Relaxed structures: Mg3Zn5S5Se3

In Mg3Zn5S5Se3, one Se atom in 12 (site 3 of 3) was replaced by As, Te or I. All runs used one cell of 64 atoms, in which the atoms and the lattice relaxed.

Mg3Zn5S5Se3 (P3m1), relaxed in r2SCAN+D3(BJ)-ATM:
{"group": "P3m1", "cell": {"a": 3.942, "c": 25.743}, "sites": [["Mg", "1a", 0, 0, 0.126], ["Mg", "1b", "1/3", "2/3", 0.4981], ["Mg", "1c", "2/3", "1/3", 0.2529], ["S", "1a", 0, 0, 0.031], ["S", "1a", 0, 0, 0.2848], ["S", "1b", "1/3", "2/3", 0.4031], ["S", "1c", "2/3", "1/3", 0.1581], ["S", "1c", "2/3", "1/3", 0.5298], ["Se", "1a", 0, 0, 0.6533], ["Se", "1b", "1/3", "2/3", 0.9085], ["Se", "1c", "2/3", "1/3", 0.7811], ["Zn", "1a", 0, 0, 0.3753], ["Zn", "1a", 0, 0, 0.7482], ["Zn", "1b", "1/3", "2/3", 0.0035], ["Zn", "1c", "2/3", "1/3", 0.6201], ["Zn", "1c", "2/3", "1/3", 0.8759]]}

Mg3Zn5S5Se3 (P3m1), relaxed in HSE06:
{"group": "P3m1", "cell": {"a": 3.975, "c": 25.935}, "sites": [["Mg", "1a", 0, 0, 0.8732], ["Mg", "1b", "1/3", "2/3", 0.5022], ["Mg", "1c", "2/3", "1/3", 0.7472], ["S", "1a", 0, 0, 0.7158], ["S", "1a", 0, 0, 0.968], ["S", "1b", "1/3", "2/3", 0.597], ["S", "1c", "2/3", "1/3", 0.471], ["S", "1c", "2/3", "1/3", 0.8416], ["Se", "1a", 0, 0, 0.3472], ["Se", "1b", "1/3", "2/3", 0.091], ["Se", "1c", "2/3", "1/3", 0.2189], ["Zn", "1a", 0, 0, 0.252], ["Zn", "1a", 0, 0, 0.6251], ["Zn", "1b", "1/3", "2/3", 0.9958], ["Zn", "1c", "2/3", "1/3", 0.1238], ["Zn", "1c", "2/3", "1/3", 0.3804]]}

As substituting for Se (site 3 of 3) in Mg3Zn5S5Se3 (P3m1), 1 in 12, spin-polarized, relaxed in r2SCAN:
{"group": "P3m1", "cell": {"a": 7.899, "c": 25.937}, "sites": [["As", "1a", 0, 0, 0.91], ["Mg", "1a", 0, 0, 0.4978], ["Mg", "1b", "1/3", "2/3", 0.1258], ["Mg", "1c", "2/3", "1/3", 0.2535], ["Mg", "3d", 0.1668, 0.3335, 0.2529], ["Mg", "3d", 0.3341, 0.167, 0.1265], ["Mg", "3d", 0.5, 0, 0.4979], ["S", "1a", 0, 0, 0.4033], ["S", "1b", "1/3", "2/3", 0.0309], ["S", "1b", "1/3", "2/3", 0.2852], ["S", "1c", "2/3", "1/3", 0.1593], ["S", "1c", "2/3", "1/3", 0.5299], ["S", "3d", 0.1666, 0.3331, 0.5298], ["S", "3d", 0.1669, 0.3337, 0.1586], ["S", "3d", 0.3329, 0.1665, 0.2852], ["S", "3d", 0.3348, 0.1674, 0.032], ["S", "3d", 0.5, 0, 0.4033], ["Se", "1b", "1/3", "2/3", 0.6524], ["Se", "1c", "2/3", "1/3", 0.7813], ["Se", "3d", 0.0011, 0.5005, 0.9085], ["Se", "3d", 0.1674, 0.3348, 0.7805], ["Se", "3d", 0.3335, 0.1667, 0.6531], ["Zn", "1a", 0, 0, 0.0023], ["Zn", "1b", "1/3", "2/3", 0.3752], ["Zn", "1b", "1/3", "2/3", 0.7465], ["Zn", "1c", "2/3", "1/3", 0.6197], ["Zn", "1c", "2/3", "1/3", 0.876], ["Zn", "3d", 0.1635, 0.327, 0.8749], ["Zn", "3d", 0.1663, 0.3326, 0.6196], ["Zn", "3d", 0.3332, 0.1666, 0.3752], ["Zn", "3d", 0.3335, 0.1668, 0.7477], ["Zn", "3d", 0.5008, 0.0017, 0.0041]]}

As substituting for Se (site 3 of 3) in Mg3Zn5S5Se3 (P3m1), 1 in 12, spin-polarized, relaxed in PBEsol:
{"group": "P3m1", "cell": {"a": 7.861, "c": 25.838}, "sites": [["As", "1a", 0, 0, 0.9098], ["Mg", "1a", 0, 0, 0.4979], ["Mg", "1b", "1/3", "2/3", 0.1251], ["Mg", "1c", "2/3", "1/3", 0.2536], ["Mg", "3d", 0.1668, 0.3336, 0.253], ["Mg", "3d", 0.3342, 0.1671, 0.1259], ["Mg", "3d", 0.5, 0, 0.498], ["S", "1a", 0, 0, 0.4031], ["S", "1b", "1/3", "2/3", 0.0299], ["S", "1b", "1/3", "2/3", 0.2857], ["S", "1c", "2/3", "1/3", 0.1593], ["S", "1c", "2/3", "1/3", 0.5305], ["S", "3d", 0.1666, 0.3331, 0.5304], ["S", "3d", 0.1669, 0.3338, 0.1584], ["S", "3d", 0.3328, 0.1664, 0.2857], ["S", "3d", 0.3347, 0.1674, 0.0311], ["S", "3d", 0.5, 0, 0.4032], ["Se", "1b", "1/3", "2/3", 0.6526], ["Se", "1c", "2/3", "1/3", 0.7813], ["Se", "3d", 0.0013, 0.5006, 0.9083], ["Se", "3d", 0.1675, 0.3349, 0.7806], ["Se", "3d", 0.3335, 0.1667, 0.6534], ["Zn", "1a", 0, 0, 0.0021], ["Zn", "1b", "1/3", "2/3", 0.3755], ["Zn", "1b", "1/3", "2/3", 0.7465], ["Zn", "1c", "2/3", "1/3", 0.6201], ["Zn", "1c", "2/3", "1/3", 0.8759], ["Zn", "3d", 0.1635, 0.327, 0.8748], ["Zn", "3d", 0.1663, 0.3325, 0.6199], ["Zn", "3d", 0.3332, 0.1666, 0.3755], ["Zn", "3d", 0.3335, 0.1667, 0.7479], ["Zn", "3d", 0.5008, 0.0017, 0.0037]]}

As substituting for Se (site 3 of 3) in Mg3Zn5S5Se3 (P3m1), 1 in 12, spin-polarized, relaxed in r2SCAN+D3(BJ)-ATM:
{"group": "P3m1", "cell": {"a": 7.867, "c": 25.836}, "sites": [["As", "1a", 0, 0, 0.91], ["Mg", "1a", 0, 0, 0.4977], ["Mg", "1b", "1/3", "2/3", 0.1257], ["Mg", "1c", "2/3", "1/3", 0.2534], ["Mg", "3d", 0.1668, 0.3335, 0.2529], ["Mg", "3d", 0.3341, 0.167, 0.1265], ["Mg", "3d", 0.5, 0, 0.4978], ["S", "1a", 0, 0, 0.4032], ["S", "1b", "1/3", "2/3", 0.0309], ["S", "1b", "1/3", "2/3", 0.2852], ["S", "1c", "2/3", "1/3", 0.1593], ["S", "1c", "2/3", "1/3", 0.5298], ["S", "3d", 0.1666, 0.3331, 0.5297], ["S", "3d", 0.1669, 0.3337, 0.1585], ["S", "3d", 0.3329, 0.1665, 0.2852], ["S", "3d", 0.3347, 0.1674, 0.032], ["S", "3d", 0.5, 0, 0.4032], ["Se", "1b", "1/3", "2/3", 0.6524], ["Se", "1c", "2/3", "1/3", 0.7813], ["Se", "3d", 0.0012, 0.5006, 0.9086], ["Se", "3d", 0.1674, 0.3348, 0.7805], ["Se", "3d", 0.3335, 0.1667, 0.6532], ["Zn", "1a", 0, 0, 0.0024], ["Zn", "1b", "1/3", "2/3", 0.3752], ["Zn", "1b", "1/3", "2/3", 0.7465], ["Zn", "1c", "2/3", "1/3", 0.6197], ["Zn", "1c", "2/3", "1/3", 0.8761], ["Zn", "3d", 0.1635, 0.327, 0.875], ["Zn", "3d", 0.1663, 0.3326, 0.6196], ["Zn", "3d", 0.3332, 0.1666, 0.3752], ["Zn", "3d", 0.3335, 0.1667, 0.7478], ["Zn", "3d", 0.5008, 0.0016, 0.0042]]}

Te substituting for Se (site 3 of 3) in Mg3Zn5S5Se3 (P3m1), 1 in 12, relaxed in r2SCAN:
{"group": "P3m1", "cell": {"a": 7.938, "c": 25.903}, "sites": [["Mg", "1a", 0, 0, 0.4978], ["Mg", "1b", "1/3", "2/3", 0.1265], ["Mg", "1c", "2/3", "1/3", 0.2544], ["Mg", "3d", 0.1668, 0.3336, 0.2535], ["Mg", "3d", 0.3348, 0.1674, 0.1277], ["Mg", "3d", 0.5001, 0.0001, 0.498], ["S", "1a", 0, 0, 0.403], ["S", "1b", "1/3", "2/3", 0.0313], ["S", "1b", "1/3", "2/3", 0.2852], ["S", "1c", "2/3", "1/3", 0.1601], ["S", "1c", "2/3", "1/3", 0.5295], ["S", "3d", 0.1664, 0.3329, 0.5292], ["S", "3d", 0.1669, 0.3338, 0.1589], ["S", "3d", 0.3327, 0.1664, 0.2852], ["S", "3d", 0.3364, 0.1682, 0.0329], ["S", "3d", 0.5, 0.0001, 0.4031], ["Se", "1b", "1/3", "2/3", 0.6508], ["Se", "1c", "2/3", "1/3", 0.7807], ["Se", "3d", 0.1682, 0.3364, 0.7791], ["Se", "3d", 0.3334, 0.1667, 0.6526], ["Se", "3d", 0.5004, 0.0008, 0.9087], ["Te", "1a", 0, 0, 0.9087], ["Zn", "1a", 0, 0, 0.0087], ["Zn", "1b", "1/3", "2/3", 0.3755], ["Zn", "1b", "1/3", "2/3", 0.7449], ["Zn", "1c", "2/3", "1/3", 0.6197], ["Zn", "1c", "2/3", "1/3", 0.8754], ["Zn", "3d", 0.0003, 0.5001, 0.004], ["Zn", "3d", 0.166, 0.3319, 0.6193], ["Zn", "3d", 0.1739, 0.3477, 0.8735], ["Zn", "3d", 0.3332, 0.1666, 0.3754], ["Zn", "3d", 0.3336, 0.1668, 0.7477]]}

Te substituting for Se (site 3 of 3) in Mg3Zn5S5Se3 (P3m1), 1 in 12, relaxed in PBEsol:
{"group": "P3m1", "cell": {"a": 7.901, "c": 25.795}, "sites": [["Mg", "1a", 0, 0, 0.4979], ["Mg", "1b", "1/3", "2/3", 0.1258], ["Mg", "1c", "2/3", "1/3", 0.2545], ["Mg", "3d", 0.1668, 0.3337, 0.2535], ["Mg", "3d", 0.3349, 0.1674, 0.1271], ["Mg", "3d", 0.5001, 0.0001, 0.4982], ["S", "1a", 0, 0, 0.4029], ["S", "1b", "1/3", "2/3", 0.0304], ["S", "1b", "1/3", "2/3", 0.2857], ["S", "1c", "2/3", "1/3", 0.16], ["S", "1c", "2/3", "1/3", 0.5302], ["S", "3d", 0.1664, 0.3328, 0.5298], ["S", "3d", 0.1669, 0.3338, 0.1587], ["S", "3d", 0.3326, 0.1663, 0.2857], ["S", "3d", 0.3365, 0.1682, 0.032], ["S", "3d", 0.5, 0.0001, 0.403], ["Se", "1b", "1/3", "2/3", 0.651], ["Se", "1c", "2/3", "1/3", 0.7806], ["Se", "3d", 0.1682, 0.3364, 0.7792], ["Se", "3d", 0.3334, 0.1667, 0.6529], ["Se", "3d", 0.5005, 0.001, 0.9084], ["Te", "1a", 0, 0, 0.9085], ["Zn", "1a", 0, 0, 0.0084], ["Zn", "1b", "1/3", "2/3", 0.3758], ["Zn", "1b", "1/3", "2/3", 0.745], ["Zn", "1c", "2/3", "1/3", 0.6201], ["Zn", "1c", "2/3", "1/3", 0.8752], ["Zn", "3d", 0.0003, 0.5001, 0.0036], ["Zn", "3d", 0.1659, 0.3318, 0.6197], ["Zn", "3d", 0.1739, 0.3479, 0.8734], ["Zn", "3d", 0.3332, 0.1666, 0.3758], ["Zn", "3d", 0.3335, 0.1668, 0.7478]]}

Te substituting for Se (site 3 of 3) in Mg3Zn5S5Se3 (P3m1), 1 in 12, relaxed in r2SCAN+D3(BJ)-ATM:
{"group": "P3m1", "cell": {"a": 7.906, "c": 25.8}, "sites": [["Mg", "1a", 0, 0, 0.4977], ["Mg", "1b", "1/3", "2/3", 0.1264], ["Mg", "1c", "2/3", "1/3", 0.2544], ["Mg", "3d", 0.1668, 0.3337, 0.2534], ["Mg", "3d", 0.3349, 0.1674, 0.1277], ["Mg", "3d", 0.5001, 0.0001, 0.498], ["S", "1a", 0, 0, 0.403], ["S", "1b", "1/3", "2/3", 0.0313], ["S", "1b", "1/3", "2/3", 0.2852], ["S", "1c", "2/3", "1/3", 0.1601], ["S", "1c", "2/3", "1/3", 0.5295], ["S", "3d", 0.1664, 0.3329, 0.5291], ["S", "3d", 0.1669, 0.3338, 0.1588], ["S", "3d", 0.3327, 0.1663, 0.2852], ["S", "3d", 0.3365, 0.1683, 0.0329], ["S", "3d", 0.5, 0.0001, 0.4031], ["Se", "1b", "1/3", "2/3", 0.6507], ["Se", "1c", "2/3", "1/3", 0.7807], ["Se", "3d", 0.1682, 0.3364, 0.7791], ["Se", "3d", 0.3334, 0.1667, 0.6527], ["Se", "3d", 0.5004, 0.0008, 0.9088], ["Te", "1a", 0, 0, 0.9088], ["Zn", "1a", 0, 0, 0.0089], ["Zn", "1b", "1/3", "2/3", 0.3755], ["Zn", "1b", "1/3", "2/3", 0.7449], ["Zn", "1c", "2/3", "1/3", 0.6196], ["Zn", "1c", "2/3", "1/3", 0.8754], ["Zn", "3d", 0.0003, 0.5001, 0.0041], ["Zn", "3d", 0.1659, 0.3318, 0.6193], ["Zn", "3d", 0.1739, 0.3479, 0.8735], ["Zn", "3d", 0.3332, 0.1666, 0.3755], ["Zn", "3d", 0.3336, 0.1668, 0.7477]]}

Te substituting for Se (site 3 of 3) in Mg3Zn5S5Se3 (P3m1), 1 in 12, relaxed in HSE06:
{"group": "P3m1", "cell": {"a": 7.971, "c": 25.993}, "sites": [["Mg", "1a", 0, 0, 0.4973], ["Mg", "1b", "1/3", "2/3", 0.1273], ["Mg", "1c", "2/3", "1/3", 0.2542], ["Mg", "3d", 0.1668, 0.3336, 0.2534], ["Mg", "3d", 0.3348, 0.1674, 0.1284], ["Mg", "3d", 0.5001, 0.0001, 0.4976], ["S", "1a", 0, 0, 0.4029], ["S", "1b", "1/3", "2/3", 0.0324], ["S", "1b", "1/3", "2/3", 0.2846], ["S", "1c", "2/3", "1/3", 0.1602], ["S", "1c", "2/3", "1/3", 0.5286], ["S", "3d", 0.1665, 0.3329, 0.5283], ["S", "3d", 0.1669, 0.3337, 0.1591], ["S", "3d", 0.3328, 0.1664, 0.2846], ["S", "3d", 0.3363, 0.1682, 0.0339], ["S", "3d", 0.5, 0.0001, 0.403], ["Se", "1b", "1/3", "2/3", 0.6504], ["Se", "1c", "2/3", "1/3", 0.7806], ["Se", "3d", 0.1681, 0.3362, 0.7792], ["Se", "3d", 0.3334, 0.1667, 0.6522], ["Se", "3d", 0.5004, 0.0008, 0.9092], ["Te", "1a", 0, 0, 0.9093], ["Zn", "1a", 0, 0, 0.0095], ["Zn", "1b", "1/3", "2/3", 0.3751], ["Zn", "1b", "1/3", "2/3", 0.7448], ["Zn", "1c", "2/3", "1/3", 0.6191], ["Zn", "1c", "2/3", "1/3", 0.8757], ["Zn", "3d", 0.0003, 0.5002, 0.0048], ["Zn", "3d", 0.166, 0.332, 0.6187], ["Zn", "3d", 0.1738, 0.3476, 0.8738], ["Zn", "3d", 0.3332, 0.1666, 0.3751], ["Zn", "3d", 0.3336, 0.1668, 0.7475]]}

I substituting for Se (site 3 of 3) in Mg3Zn5S5Se3 (P3m1), 1 in 12, relaxed in r2SCAN:
{"group": "P3m1", "cell": {"a": 7.966, "c": 25.93}, "sites": [["I", "1a", 0, 0, 0.9087], ["Mg", "1a", 0, 0, 0.4969], ["Mg", "1b", "1/3", "2/3", 0.128], ["Mg", "1c", "2/3", "1/3", 0.2549], ["Mg", "3d", 0.0001, 0.5, 0.4969], ["Mg", "3d", 0.1668, 0.3336, 0.2542], ["Mg", "3d", 0.3346, 0.1673, 0.129], ["S", "1a", 0, 0, 0.4025], ["S", "1b", "1/3", "2/3", 0.0324], ["S", "1b", "1/3", "2/3", 0.2849], ["S", "1c", "2/3", "1/3", 0.1601], ["S", "1c", "2/3", "1/3", 0.5286], ["S", "3d", 0.1666, 0.3331, 0.5286], ["S", "3d", 0.1668, 0.3337, 0.1591], ["S", "3d", 0.3328, 0.1664, 0.2849], ["S", "3d", 0.3366, 0.1683, 0.0334], ["S", "3d", 0.5, 0, 0.4025], ["Se", "1b", "1/3", "2/3", 0.6505], ["Se", "1c", "2/3", "1/3", 0.7802], ["Se", "3d", 0.1673, 0.3346, 0.7784], ["Se", "3d", 0.3336, 0.1668, 0.6517], ["Se", "3d", 0.5021, 0.0042, 0.91], ["Zn", "1a", 0, 0, 0.0194], ["Zn", "1b", "1/3", "2/3", 0.3757], ["Zn", "1b", "1/3", "2/3", 0.7442], ["Zn", "1c", "2/3", "1/3", 0.6182], ["Zn", "1c", "2/3", "1/3", 0.8743], ["Zn", "3d", 0.0016, 0.5008, 0.0068], ["Zn", "3d", 0.1661, 0.3322, 0.6183], ["Zn", "3d", 0.187, 0.3741, 0.8708], ["Zn", "3d", 0.3331, 0.1666, 0.3757], ["Zn", "3d", 0.3355, 0.1678, 0.746]]}

I substituting for Se (site 3 of 3) in Mg3Zn5S5Se3 (P3m1), 1 in 12, relaxed in PBEsol:
{"group": "P3m1", "cell": {"a": 7.926, "c": 25.809}, "sites": [["I", "1a", 0, 0, 0.9086], ["Mg", "1a", 0, 0, 0.497], ["Mg", "1b", "1/3", "2/3", 0.1275], ["Mg", "1c", "2/3", "1/3", 0.2549], ["Mg", "3d", 0.1668, 0.3336, 0.2542], ["Mg", "3d", 0.3344, 0.1672, 0.1283], ["Mg", "3d", 0.5, 0, 0.4971], ["S", "1a", 0, 0, 0.4023], ["S", "1b", "1/3", "2/3", 0.0315], ["S", "1b", "1/3", "2/3", 0.2854], ["S", "1c", "2/3", "1/3", 0.1598], ["S", "1c", "2/3", "1/3", 0.5293], ["S", "3d", 0.1665, 0.3331, 0.5293], ["S", "3d", 0.1668, 0.3337, 0.1589], ["S", "3d", 0.3328, 0.1664, 0.2854], ["S", "3d", 0.3368, 0.1684, 0.0323], ["S", "3d", 0.5, 0.0001, 0.4023], ["Se", "1b", "1/3", "2/3", 0.6509], ["Se", "1c", "2/3", "1/3", 0.7802], ["Se", "3d", 0.1672, 0.3345, 0.7785], ["Se", "3d", 0.3335, 0.1668, 0.6521], ["Se", "3d", 0.5023, 0.0047, 0.9099], ["Zn", "1a", 0, 0, 0.0183], ["Zn", "1b", "1/3", "2/3", 0.376], ["Zn", "1b", "1/3", "2/3", 0.7445], ["Zn", "1c", "2/3", "1/3", 0.6188], ["Zn", "1c", "2/3", "1/3", 0.8741], ["Zn", "3d", 0.0017, 0.5009, 0.0063], ["Zn", "3d", 0.1661, 0.3322, 0.6187], ["Zn", "3d", 0.1864, 0.3728, 0.8709], ["Zn", "3d", 0.3332, 0.1666, 0.376], ["Zn", "3d", 0.3354, 0.1677, 0.7463]]}

I substituting for Se (site 3 of 3) in Mg3Zn5S5Se3 (P3m1), 1 in 12, relaxed in r2SCAN+D3(BJ)-ATM:
{"group": "P3m1", "cell": {"a": 7.932, "c": 25.816}, "sites": [["I", "1a", 0, 0, 0.9089], ["Mg", "1a", 0, 0, 0.4968], ["Mg", "1b", "1/3", "2/3", 0.1279], ["Mg", "1c", "2/3", "1/3", 0.2548], ["Mg", "3d", 0, 0.5, 0.4969], ["Mg", "3d", 0.1668, 0.3336, 0.2541], ["Mg", "3d", 0.3345, 0.1672, 0.1289], ["S", "1a", 0, 0, 0.4024], ["S", "1b", "1/3", "2/3", 0.0323], ["S", "1b", "1/3", "2/3", 0.2848], ["S", "1c", "2/3", "1/3", 0.16], ["S", "1c", "2/3", "1/3", 0.5285], ["S", "3d", 0.1666, 0.3331, 0.5286], ["S", "3d", 0.1669, 0.3337, 0.159], ["S", "3d", 0.3328, 0.1664, 0.2848], ["S", "3d", 0.3369, 0.1684, 0.0333], ["S", "3d", 0.5, 0, 0.4024], ["Se", "1b", "1/3", "2/3", 0.6506], ["Se", "1c", "2/3", "1/3", 0.7803], ["Se", "3d", 0.1672, 0.3345, 0.7785], ["Se", "3d", 0.3336, 0.1668, 0.6518], ["Se", "3d", 0.5023, 0.0046, 0.9102], ["Zn", "1a", 0, 0, 0.0194], ["Zn", "1b", "1/3", "2/3", 0.3756], ["Zn", "1b", "1/3", "2/3", 0.7443], ["Zn", "1c", "2/3", "1/3", 0.6183], ["Zn", "1c", "2/3", "1/3", 0.8744], ["Zn", "3d", 0.0014, 0.5007, 0.0069], ["Zn", "3d", 0.1661, 0.3322, 0.6183], ["Zn", "3d", 0.1872, 0.3745, 0.871], ["Zn", "3d", 0.3332, 0.1666, 0.3757], ["Zn", "3d", 0.3355, 0.1677, 0.7461]]}

I substituting for Se (site 3 of 3) in Mg3Zn5S5Se3 (P3m1), 1 in 12, relaxed in HSE06:
{"group": "P3m1", "cell": {"a": 7.995, "c": 26.085}, "sites": [["I", "1a", 0, 0, 0.9097], ["Mg", "1a", 0, 0, 0.4966], ["Mg", "1b", "1/3", "2/3", 0.1287], ["Mg", "1c", "2/3", "1/3", 0.2547], ["Mg", "3d", 0, 0.5, 0.4967], ["Mg", "3d", 0.1669, 0.3337, 0.2542], ["Mg", "3d", 0.3343, 0.1671, 0.1298], ["S", "1a", 0, 0, 0.4025], ["S", "1b", "1/3", "2/3", 0.0336], ["S", "1b", "1/3", "2/3", 0.2848], ["S", "1c", "2/3", "1/3", 0.1607], ["S", "1c", "2/3", "1/3", 0.5275], ["S", "3d", 0.1666, 0.3332, 0.5276], ["S", "3d", 0.167, 0.3339, 0.1599], ["S", "3d", 0.3329, 0.1665, 0.2847], ["S", "3d", 0.3362, 0.1681, 0.0348], ["S", "3d", 0.5, 0, 0.4025], ["Se", "1b", "1/3", "2/3", 0.6498], ["Se", "1c", "2/3", "1/3", 0.7796], ["Se", "3d", 0.1672, 0.3344, 0.778], ["Se", "3d", 0.3337, 0.1668, 0.6508], ["Se", "3d", 0.5018, 0.0036, 0.9103], ["Zn", "1a", 0, 0, 0.0218], ["Zn", "1b", "1/3", "2/3", 0.3752], ["Zn", "1b", "1/3", "2/3", 0.7437], ["Zn", "1c", "2/3", "1/3", 0.6174], ["Zn", "1c", "2/3", "1/3", 0.874], ["Zn", "3d", 0.0019, 0.501, 0.0076], ["Zn", "3d", 0.1661, 0.3323, 0.6175], ["Zn", "3d", 0.186, 0.3721, 0.8709], ["Zn", "3d", 0.3332, 0.1666, 0.3752], ["Zn", "3d", 0.3354, 0.1677, 0.7454]]}
